Relaxed structures: NiAg2Cu3

In NiAg2Cu3, every Ni atom was replaced by Ir or Pt. Each began in the structure of NiAg2Cu3, and the atoms and the lattice relaxed within its symmetry.

NiAg2Cu3 (P2/m), relaxed in PBEsol (our DFT code):
{"group": "P2/m", "cell": {"a": 4.426, "b": 2.722, "c": 6.502, "beta": 96.92}, "sites": [["Ag", "2n", 0.2111, 0.5, 0.3423], ["Cu", "1e", 0.5, 0.5, 0], ["Cu", "2m", 0.2966, 0, 0.6985], ["Ni", "1a", 0, 0, 0]]}

NiAg2Cu3 (P2/m), relaxed in optB86b-vdW (VASP):
{"group": "P2/m", "cell": {"a": 4.469, "b": 2.747, "c": 6.562, "beta": 96.92}, "sites": [["Ag", "2n", 0.2119, 0.5, 0.3423], ["Cu", "1e", 0.5, 0.5, 0], ["Cu", "2m", 0.2955, 0, 0.6985], ["Ni", "1a", 0, 0, 0]]}

NiAg2Cu3 (P2/m), relaxed in r2SCAN+rVV10 (our DFT code):
{"group": "P2/m", "cell": {"a": 4.43, "b": 2.725, "c": 6.519, "beta": 97.05}, "sites": [["Ag", "2n", 0.2126, 0.5, 0.3432], ["Cu", "1e", 0.5, 0.5, 0], ["Cu", "2m", 0.2955, 0, 0.7004], ["Ni", "1a", 0, 0, 0]]}

NiAg2Cu3 (P2/m), relaxed in HISS (our DFT code):
{"group": "P2/m", "cell": {"a": 4.493, "b": 2.775, "c": 6.597, "beta": 97.01}, "sites": [["Ag", "2n", 0.2118, 0.5, 0.3402], ["Cu", "1e", 0.5, 0.5, 0], ["Cu", "2m", 0.2941, 0, 0.6981], ["Ni", "1a", 0, 0, 0]]}

NiAg2Cu3 (P2/m), relaxed in HSE06 (our DFT code):
{"group": "P2/m", "cell": {"a": 4.504, "b": 2.77, "c": 6.6, "beta": 96.65}, "sites": [["Ag", "2n", 0.2105, 0.5, 0.3402], ["Cu", "1e", 0.5, 0.5, 0], ["Cu", "2m", 0.2955, 0, 0.6978], ["Ni", "1a", 0, 0, 0]]}

NiAg2Cu3 (P2/m), relaxed in BLYP (SIESTA):
{"group": "P2/m", "cell": {"a": 4.582, "b": 2.817, "c": 6.781, "beta": 97.77}, "sites": [["Ag", "2n", 0.2164, 0.5, 0.3434], ["Cu", "1e", 0.5, 0.5, 0], ["Cu", "2m", 0.291, 0, 0.703], ["Ni", "1a", 0, 0, 0]]}

IrAg2Cu3 (P2/m), relaxed in PBEsol (our DFT code):
{"group": "P2/m", "cell": {"a": 4.48, "b": 2.721, "c": 6.732, "beta": 97.77}, "sites": [["Ag", "2n", 0.2174, 0.5, 0.3547], ["Cu", "1e", 0.5, 0.5, 0], ["Cu", "2m", 0.2988, 0, 0.698], ["Ir", "1a", 0, 0, 0]]}

IrAg2Cu3 (P2/m), relaxed in r2SCAN+rVV10 (our DFT code):
{"group": "P2/m", "cell": {"a": 4.481, "b": 2.726, "c": 6.755, "beta": 97.75}, "sites": [["Ag", "2n", 0.2177, 0.5, 0.3563], ["Cu", "1e", 0.5, 0.5, 0], ["Cu", "2m", 0.2996, 0, 0.6997], ["Ir", "1a", 0, 0, 0]]}

IrAg2Cu3 (P2/m), relaxed in TM (VASP):
{"group": "P2/m", "cell": {"a": 4.471, "b": 2.734, "c": 6.728, "beta": 97.89}, "sites": [["Ag", "2n", 0.2135, 0.5, 0.3558], ["Cu", "1e", 0.5, 0.5, 0], ["Cu", "2m", 0.3045, 0, 0.6998], ["Ir", "1a", 0, 0, 0]]}

IrAg2Cu3 (P2/m), relaxed in HSE06 (our DFT code):
{"group": "P2/m", "cell": {"a": 4.558, "b": 2.73, "c": 6.863, "beta": 97.7}, "sites": [["Ag", "2n", 0.2215, 0.5, 0.3521], ["Cu", "1e", 0.5, 0.5, 0], ["Cu", "2m", 0.2926, 0, 0.6974], ["Ir", "1a", 0, 0, 0]]}

IrAg2Cu3 (P2/m), relaxed in BLYP (SIESTA):
{"group": "P2/m", "cell": {"a": 4.65, "b": 2.807, "c": 7.015, "beta": 97.98}, "sites": [["Ag", "2n", 0.2202, 0.5, 0.355], ["Cu", "1e", 0.5, 0.5, 0], ["Cu", "2m", 0.2954, 0, 0.7007], ["Ir", "1a", 0, 0, 0]]}

PtAg2Cu3 (P2/m), relaxed in PBEsol (our DFT code):
{"group": "P2/m", "cell": {"a": 4.448, "b": 2.792, "c": 6.704, "beta": 98.29}, "sites": [["Ag", "2n", 0.2153, 0.5, 0.3563], ["Cu", "1e", 0.5, 0.5, 0], ["Cu", "2m", 0.3023, 0, 0.6977], ["Pt", "1a", 0, 0, 0]]}

PtAg2Cu3 (P2/m), relaxed in optB86b-vdW (VASP):
{"group": "P2/m", "cell": {"a": 4.488, "b": 2.818, "c": 6.766, "beta": 98.27}, "sites": [["Ag", "2n", 0.2158, 0.5, 0.3564], ["Cu", "1e", 0.5, 0.5, 0], ["Cu", "2m", 0.3015, 0, 0.6977], ["Pt", "1a", 0, 0, 0]]}

PtAg2Cu3 (P2/m), relaxed in r2SCAN+rVV10 (our DFT code):
{"group": "P2/m", "cell": {"a": 4.451, "b": 2.799, "c": 6.725, "beta": 98.32}, "sites": [["Ag", "2n", 0.2155, 0.5, 0.3577], ["Cu", "1e", 0.5, 0.5, 0], ["Cu", "2m", 0.3031, 0, 0.6992], ["Pt", "1a", 0, 0, 0]]}

PtAg2Cu3 (P2/m), relaxed in HISS (our DFT code):
{"group": "P2/m", "cell": {"a": 4.516, "b": 2.837, "c": 6.795, "beta": 98.32}, "sites": [["Ag", "2n", 0.218, 0.5, 0.3535], ["Cu", "1e", 0.5, 0.5, 0], ["Cu", "2m", 0.2968, 0, 0.6973], ["Pt", "1a", 0, 0, 0]]}

PtAg2Cu3 (P2/m), relaxed in HSE06 (our DFT code):
{"group": "P2/m", "cell": {"a": 4.525, "b": 2.833, "c": 6.798, "beta": 98.03}, "sites": [["Ag", "2n", 0.2181, 0.5, 0.3536], ["Cu", "1e", 0.5, 0.5, 0], ["Cu", "2m", 0.2968, 0, 0.6968], ["Pt", "1a", 0, 0, 0]]}

PtAg2Cu3 (P2/m), relaxed in BLYP (SIESTA):
{"group": "P2/m", "cell": {"a": 4.612, "b": 2.902, "c": 6.983, "beta": 98.9}, "sites": [["Ag", "2n", 0.2148, 0.5, 0.3575], ["Cu", "1e", 0.5, 0.5, 0], ["Cu", "2m", 0.3035, 0, 0.7006], ["Pt", "1a", 0, 0, 0]]}

PtAg2Cu3 (P2/m), held on the lattice of NiAg2Cu3, relaxed in r2SCAN (our DFT code):
{"group": "P2/m", "cell": {"a": 4.454, "b": 2.737, "c": 6.553, "beta": 96.98}, "sites": [["Ag", "2n", 0.2143, 0.5, 0.3569], ["Cu", "1e", 0.5, 0.5, 0], ["Cu", "2m", 0.305, 0, 0.6967], ["Pt", "1a", 0, 0, 0]]}

PtAg2Cu3 (P2/m), held on the lattice of NiAg2Cu3, relaxed in PBEsol (our DFT code):
{"group": "P2/m", "cell": {"a": 4.426, "b": 2.722, "c": 6.502, "beta": 96.93}, "sites": [["Ag", "2n", 0.2127, 0.5, 0.3557], ["Cu", "1e", 0.5, 0.5, 0], ["Cu", "2m", 0.3061, 0, 0.6951], ["Pt", "1a", 0, 0, 0]]}

PtAg2Cu3 (P2/m), held on the lattice of NiAg2Cu3, relaxed in r2SCAN+rVV10 (our DFT code):
{"group": "P2/m", "cell": {"a": 4.43, "b": 2.725, "c": 6.519, "beta": 97.05}, "sites": [["Ag", "2n", 0.2136, 0.5, 0.3569], ["Cu", "1e", 0.5, 0.5, 0], ["Cu", "2m", 0.306, 0, 0.6965], ["Pt", "1a", 0, 0, 0]]}

PtAg2Cu3 (P2/m), held on the lattice of NiAg2Cu3, relaxed in TM (VASP):
{"group": "P2/m", "cell": {"a": 4.429, "b": 2.724, "c": 6.493, "beta": 96.55}, "sites": [["Ag", "2n", 0.2118, 0.5, 0.3555], ["Cu", "1e", 0.5, 0.5, 0], ["Cu", "2m", 0.307, 0, 0.6953], ["Pt", "1a", 0, 0, 0]]}

PtAg2Cu3 (P2/m), held on the lattice of NiAg2Cu3, relaxed in HSE06 (our DFT code):
{"group": "P2/m", "cell": {"a": 4.504, "b": 2.771, "c": 6.599, "beta": 96.6}, "sites": [["Ag", "2n", 0.2133, 0.5, 0.3534], ["Cu", "1e", 0.5, 0.5, 0], ["Cu", "2m", 0.3033, 0, 0.6943], ["Pt", "1a", 0, 0, 0]]}

PtAg2Cu3 (P2/m), held on the lattice of NiAg2Cu3, relaxed in BLYP (SIESTA):
{"group": "P2/m", "cell": {"a": 4.582, "b": 2.818, "c": 6.778, "beta": 97.7}, "sites": [["Ag", "2n", 0.2144, 0.5, 0.3572], ["Cu", "1e", 0.5, 0.5, 0], ["Cu", "2m", 0.3048, 0, 0.6983], ["Pt", "1a", 0, 0, 0]]}
